Crystal record: Al6Ga2Te2Se3S3 (P3m1)

Al6Ga2Te2Se3S3 was built from Ga4TeSe3 (P3m1; itself made from GaSe by substitution) by replacing 50% of the Se by S in an ordered pattern, then replacing 75% of the Ga by Al in an ordered pattern.

How was it computed?
Our DFT code relaxed the cell in PBE+D3(BJ), with our DFT code's soft PAW datasets, plane waves to 420 eV, Gaussian smearing of 0.02 eV. That geometry also served for the hybrid HSE06@PBE (GPAW).

Computing times, on virtual CPUs of a shared Intel Xeon (Granite Rapids) server
Method | k-points | One run
PBE+D3(BJ) (our DFT code) | 8×8×1 | 2.8 min on 1 CPU
HSE06@PBE (GPAW) | 5×5×1 | not given
One run is the wall time to compute the 16-atom cell from scratch, at fixed geometry with those k-points, plus any analysis of its bands, orbitals and charges, which differs between methods.

The HSE06@PBE k-mesh misses a band edge, which was reached by a step of 0.15 eV along the PBE+D3(BJ) bands. Spin-orbit coupling is left out of the properties listed below, though the crystal holds Te. The formation energy's elemental references include the S8 molecule.

Where are the atoms?
data_Al6Ga2Te2Se3S3
_symmetry_space_group_name_H-M 'P3m1'
_symmetry_Int_Tables_number 156
_cell_length_a 3.761
_cell_length_b 3.761
_cell_length_c 32.224
_cell_angle_alpha 90
_cell_angle_beta 90
_cell_angle_gamma 120
loop_
_atom_site_label
_atom_site_fract_x
_atom_site_fract_y
_atom_site_fract_z
Al1 0.6667 0.3333 0.9652
Al2 0.6667 0.3333 0.4684
Ga1 0.6667 0.3333 0.5457
Ga2 0.6667 0.3333 0.0423
Al3 0 0 0.7887
Al4 0 0 0.2846
Al5 0 0 0.7092
Al6 0 0 0.2051
S1 0 0 0.5775
Se1 0 0 0.0793
Se2 0.3333 0.6667 0.6735
S2 0.3333 0.6667 0.1756
S3 0.3333 0.6667 0.8189
Se3 0.3333 0.6667 0.3208
Te1 0 0 0.921
Te2 0 0 0.4242

What does the calculation predict?
Property | Method and value
Band gap (eV) | PBE+D3(BJ) gives 0.78, HSE06@PBE gives 1.40
Formation energy (eV/atom) | PBE+D3(BJ) gives −0.586
Volume per atom (Å³) | PBE+D3(BJ) gives 24.67

In PBE+D3(BJ) the gap is indirect; the valence edge is mainly Te p.

What is known of its stability?
At 0 K, the machine-learned potential PET-OMat-S+D3(BJ) finds no imaginary vibration in a supercell of 64 atoms. Its PBE+D3(BJ) energy of mixing from Ga8Te2Se3S3 and Al8Te2Se3S3 in the P3m1 structure is +7 meV/atom.